Relaxed structures: Na6SnWO8

In Na6SnWO8, every Sn atom was replaced by Si, V, Ge or Pb. Each began in the structure of Na6SnWO8, and the atoms and the lattice relaxed within its symmetry.

Na6GeWO8 (P2), held on the lattice of Na6SnWO8, relaxed in PBEsol:
{"group": "P2", "cell": {"a": 5.451, "b": 6.601, "c": 5.783, "beta": 109.55}, "sites": [["Ge", "1c", 0.5, 0.8249, 0], ["Na", "1a", 0, 0.6324, 0], ["Na", "1b", 0, 0.3845, 0.5], ["Na", "1b", 0, 0.8714, 0.5], ["Na", "1c", 0.5, 0.3705, 0], ["Na", "1d", 0.5, 0.1128, 0.5], ["Na", "1d", 0.5, 0.627, 0.5], ["O", "2e", 0.1888, 0.1136, 0.7808], ["O", "2e", 0.2151, 0.3321, 0.2117], ["O", "2e", 0.2778, 0.9097, 0.1706], ["O", "2e", 0.2881, 0.6594, 0.7736], ["W", "1a", 0, 0.1469, 0]]}
